Relaxed structures: NaLiCu2O4

One point defect at a time was put into NaLiCu2O4: O vacancy (4-fold site); Cu vacancy (site 1 of 2). The perfect cell has 24 atoms. Its lattice was held, and the atoms relaxed.

A neutral O vacancy (4-fold site) in NaLiCu2O4 (P-1), 24-atom cell, relaxed in PBE (VASP):
23
Lattice="5.6301 -3.4198 -0.0001 -3.9153 -2.1184 4.9163 -0.5675 -4.7202 -4.9163" pbc="T T T"
O 0.881 -4.843 -3.829
O -1.503 -5.42 -3.439
Cu 0.066 -5.787 -2.475
Li 3.169 -7.312 -2.396
O 1.634 -6.151 -1.532
O 1.299 -2.663 -1.42
O -1.14 -3.303 -1.155
O -0.719 -6.752 -1.115
Na -1.674 -8.499 0.017
Cu 0.78 -6.868 -0.019
Na -2.072 -5.162 -0.032
Na 3.218 -5.194 -0.022
Cu 0.357 -3.47 0.022
O 2.275 -6.951 1.097
O -0.083 -7.588 1.481
O -0.468 -4.204 1.45
Cu 0.999 -4.5 2.443
Li -1.324 -6.051 2.485
Cu -4.158 -4.473 2.478
Li -1.855 -2.845 2.496
O 2.57 -4.812 3.408
O 0.143 -5.437 3.882
Cu 1.677 -5.534 4.895

A neutral Cu vacancy (site 1 of 2) in NaLiCu2O4 (P-1), 24-atom cell, spin-polarized, relaxed in PBE (VASP):
23
Lattice="5.6301 -3.4198 -0.0001 -3.9153 -2.1184 4.9163 -0.5675 -4.7202 -4.9163" pbc="T T T"
Na 2.337 -6.402 -4.655
Cu -0.619 -4.785 -4.741
O 0.849 -4.921 -3.704
O -1.562 -5.493 -3.295
Li 2.077 -8.191 -2.368
Cu 0.024 -5.887 -2.401
O 1.589 -6.417 -1.578
O 1.377 -2.647 -1.621
O -1.034 -3.219 -1.213
O -0.778 -6.768 -1.02
Na 3.108 -5.158 -0.261
Cu 0.434 -3.355 -0.175
Cu 0.765 -6.839 0
Na -2.05 -5.129 0
O 1.801 -3.621 0.915
O 2.308 -6.91 1.02
O -0.466 -3.921 1.29
O -0.06 -7.261 1.578
Cu 1.505 -7.791 2.401
Li -0.547 -5.487 2.368
Li -1.766 -2.769 2.458
O 2.564 -5.037 3.626
O 0.296 -5.337 4.001
